Relaxed structures: CdSe

In CdSe, every Se atom was replaced by S or Te. Each began in the structure of CdSe, and the atoms and the lattice relaxed within its symmetry.

CdTe (P63mc), relaxed in PBEsol (VASP):
{"group": "P6_3mc", "cell": {"a": 4.585, "c": 7.521}, "sites": [["Cd", "2b", "1/3", "2/3", 0.0007], ["Te", "2b", "1/3", "2/3", 0.3751]]}

CdS (P63mc), held on the lattice of CdSe, relaxed in PBEsol (VASP):
{"group": "P6_3mc", "cell": {"a": 4.308, "c": 7.031}, "sites": [["Cd", "2b", "1/3", "2/3", 0.9997], ["S", "2b", "1/3", "2/3", 0.3761]]}
